Relaxed structures: Sn2OF5

In Sn2OF5, one O atom in 4 was replaced by N, P or S. All runs used one cell of 32 atoms, in which the atoms and the lattice relaxed.

Sn2OF5 (C2/m), relaxed in r2SCAN:
{"group": "C2/m", "cell": {"a": 9.185, "b": 6.685, "c": 8.331, "beta": 116.46}, "sites": [["F", "4i", 0.1038, 0, 0.2609], ["F", "4i", 0.2006, 0.5, 0.3525], ["F", "4i", 0.2225, 0, 0.9987], ["F", "8j", 0.0869, 0.2908, 0.7], ["O", "4g", 0, 0.3052, 0], ["Sn", "2a", 0, 0, 0], ["Sn", "2c", 0, 0, 0.5], ["Sn", "4i", 0.0282, 0.5, 0.8241]]}

N substituting for O in Sn2OF5 (C2/m), 1 in 4, spin-polarized, relaxed in r2SCAN:
32
Lattice="0 -6.6388 0 -0.855 3.3194 -7.3133 9.1751 0 -0.0032" pbc="T T T"
F 5.816 -0.06 -7.298
F 1.166 -3.283 -7.249
Sn 2.882 -3.341 -6.005
Sn 7.42 0 -5.997
F 8.248 -3.339 -5.362
F 3.602 -0.053 -5.298
F 6.394 1.385 -5.057
F 1.871 -1.98 -5.001
F 6.444 -1.419 -5.042
F 1.873 1.927 -4.931
F -0.251 0.009 -4.725
F 4.35 -3.214 -4.628
Sn 1.954 0.016 -3.712
Sn 6.366 -3.303 -3.604
F 3.97 0.106 -2.688
F 8.571 -3.31 -2.592
F 6.447 -1.393 -2.385
F 6.45 -5.3 -2.316
F 1.877 -4.738 -2.275
F 1.926 -1.935 -2.26
F 4.718 -3.372 -2.018
F 0.072 -0.02 -1.954
Sn 0.901 -3.32 -1.32
Sn 5.438 -0.021 -1.311
F 7.154 -6.602 -0.067
Sn 0 -6.634 0
O 4.588 -5.266 -0.002
O 0 -4.609 0
F 2.504 -3.379 -0.018
Sn 4.588 -3.268 -0.002
O 0 -2.025 0
N 4.588 -1.285 -0.002

N substituting for O in Sn2OF5 (C2/m), 1 in 4, spin-polarized, relaxed in PBEsol (doubtful):
32
Lattice="0 -6.6626 0 -0.8631 3.3313 -7.3435 9.205 0 0.0034" pbc="T T T"
F 1.167 -3.303 -7.276
F 5.831 -0.05 -7.309
Sn 2.892 -3.353 -6.018
Sn 7.449 0.001 -6.008
F 8.256 -3.348 -5.376
F 3.606 -0.043 -5.323
F 1.876 -1.983 -5.016
F 6.471 -1.42 -5.046
F 6.434 1.393 -5.049
F 1.87 1.941 -4.947
F 4.38 -3.245 -4.653
F -0.237 0.003 -4.74
Sn 1.938 0.014 -3.721
Sn 6.404 -3.318 -3.62
F 3.962 0.086 -2.687
F 8.579 -3.329 -2.6
F 6.472 -1.391 -2.393
F 6.465 -5.314 -2.324
F 1.871 -4.752 -2.294
F 1.908 -1.938 -2.291
F 4.736 -3.374 -2.017
F 0.086 -0.017 -1.964
Sn 0.893 -3.331 -1.332
Sn 5.45 -0.021 -1.322
F 7.175 0.028 -0.064
Sn 0 -6.658 0
O 4.603 -5.292 0.002
O 0 -4.623 0
F 2.511 -3.381 -0.031
Sn 4.603 -3.285 0.002
O 0 -2.034 0
N 4.603 -1.289 0.002

P substituting for O in Sn2OF5 (C2/m), 1 in 4, spin-polarized, relaxed in r2SCAN:
32
Lattice="0.0793 -6.9678 0.0286 -0.8603 3.5244 -7.528 9.2502 -0.1049 -0.0546" pbc="T T T"
Sn 8.378 -3.556 -7.528
F 1.664 -0.407 -7.492
F 5.829 0.062 -7.451
O 3.964 -2.216 -7.449
O -0.815 1.387 -7.41
F 1.125 -3.23 -7.329
Sn 7.499 -0.069 -6.203
Sn 2.881 -3.465 -6.075
F 8.316 -3.523 -5.583
F 3.644 0.007 -5.583
F 6.507 -1.528 -5.343
F 2.036 -2.077 -5.055
F 6.606 1.295 -5.134
F 1.785 2.085 -5.069
F 4.431 -3.586 -4.871
F -0.204 -0.052 -4.919
Sn 6.614 -3.44 -3.777
Sn 1.912 0.216 -3.825
F 4.242 0.543 -2.947
F 8.738 -3.336 -2.614
F 6.497 -1.311 -2.625
F 1.718 -4.908 -2.321
F 6.965 -5.497 -2.168
F 4.871 -3.92 -2.003
F 2.072 -2.136 -1.939
F 0.041 -0.114 -1.895
Sn 5.621 0.151 -1.595
Sn 0.885 -3.511 -1.205
P 4.137 -1.482 -0.482
F 7.135 -0.252 -0.116
O 9.147 -4.954 -0.039
Sn 4.641 -3.802 -0.016

P substituting for O in Sn2OF5 (C2/m), 1 in 4, spin-polarized, relaxed in PBEsol:
32
Lattice="0.106 -6.9465 0.0715 -0.8646 3.5629 -7.59 9.2674 -0.1395 -0.0674" pbc="T T T"
Sn 8.298 3.407 -7.627
O 3.997 -2.158 -7.491
F 1.661 -0.367 -7.508
F 5.85 0.138 -7.488
O -0.805 1.423 -7.436
F 1.136 -3.143 -7.297
Sn 7.519 -0.066 -6.229
Sn 2.947 -3.438 -6.107
F 8.311 -3.49 -5.602
F 3.651 0.127 -5.64
F 6.506 -1.511 -5.366
F 6.65 1.308 -5.134
F 1.794 2.135 -5.098
F 2.195 -2.031 -5.015
F 4.541 -3.625 -4.939
F -0.18 -0.042 -4.95
Sn 1.954 0.25 -3.898
Sn 6.635 -3.471 -3.786
F 4.196 0.516 -2.98
F 8.789 -3.348 -2.618
F 6.459 -1.369 -2.646
F 1.76 -4.877 -2.304
F 6.971 -5.522 -2.192
F 4.923 -3.904 -2.022
F 2.136 -2.109 -1.873
F 0.088 -0.137 -1.891
Sn 5.596 0.116 -1.617
Sn 0.894 -3.512 -1.17
P 4.002 -1.489 -0.574
F 7.13 -0.309 -0.149
O 9.149 -4.982 -0.028
Sn 4.667 -3.769 -0.019

S substituting for O in Sn2OF5 (C2/m), 1 in 4, relaxed in r2SCAN:
32
Lattice="-0.0347 -6.9071 0.0271 -0.7953 3.4787 -7.4691 9.3061 0.0463 -0.0709" pbc="T T T"
F 1.29 3.328 -7.476
F 5.928 -0.301 -7.448
S 4.43 2.101 -6.971
Sn 7.633 0.031 -6.263
Sn 2.776 -3.243 -6.008
F 8.433 -3.464 -5.628
F 3.62 -0.281 -5.528
F 1.543 -1.897 -5.366
F 6.666 1.386 -5.278
F 6.811 -1.384 -5.165
F 1.951 2.2 -5.039
F -0.161 0.16 -4.929
F 4.119 -2.848 -4.636
Sn 6.536 -3.266 -3.754
Sn 1.858 0.043 -3.778
F 8.625 -3.508 -2.651
F 4.07 -0.179 -2.609
F 6.357 -5.427 -2.417
F 1.743 -2.093 -2.428
F 6.642 -1.362 -2.383
F 1.881 -4.89 -2.211
F 4.73 -3.364 -1.959
F 0.094 0.013 -1.986
Sn 5.601 0.046 -1.428
Sn 0.87 -3.459 -1.347
F 7.323 -6.592 -0.217
O 9.229 -2.074 -0.153
O 4.466 -5.606 -0.103
F 2.57 -3.322 -0.11
O 0.09 -4.808 0.017
Sn 4.608 -3.634 -0.026
Sn 0.049 -0.01 -0.043

S substituting for O in Sn2OF5 (C2/m), 1 in 4, relaxed in PBEsol:
32
Lattice="-0.0426 -6.9118 0.012 -0.8001 3.4637 -7.491 9.3221 0.0568 -0.0619" pbc="T T T"
O -0.712 -1.342 -7.475
F 5.934 -0.299 -7.474
F 1.293 3.316 -7.47
S 4.467 2.088 -6.989
Sn 7.639 0.033 -6.27
Sn 2.796 -3.269 -6.026
F 8.413 -3.472 -5.643
F 3.61 -0.283 -5.544
F 1.572 -1.933 -5.33
F 6.661 1.403 -5.289
F 6.801 -1.39 -5.179
F 1.995 2.163 -5.034
F -0.167 0.141 -4.937
F 4.2 -2.902 -4.68
Sn 6.531 -3.279 -3.777
Sn 1.859 0.038 -3.779
F 8.623 -3.503 -2.661
F 4.024 -0.166 -2.612
F 6.324 -5.426 -2.466
F 1.74 -2.084 -2.445
F 6.626 -1.354 -2.421
F 1.871 -4.893 -2.243
F 4.737 -3.352 -1.976
F 0.116 0.019 -1.99
Sn 0.857 -3.459 -1.365
Sn 5.587 0.046 -1.445
F 7.32 -6.587 -0.245
O 4.465 -5.606 -0.112
F 2.564 -3.315 -0.118
O 9.239 -2.062 -0.148
Sn 4.607 -3.627 -0.033
Sn 0.046 -0.005 -0.038
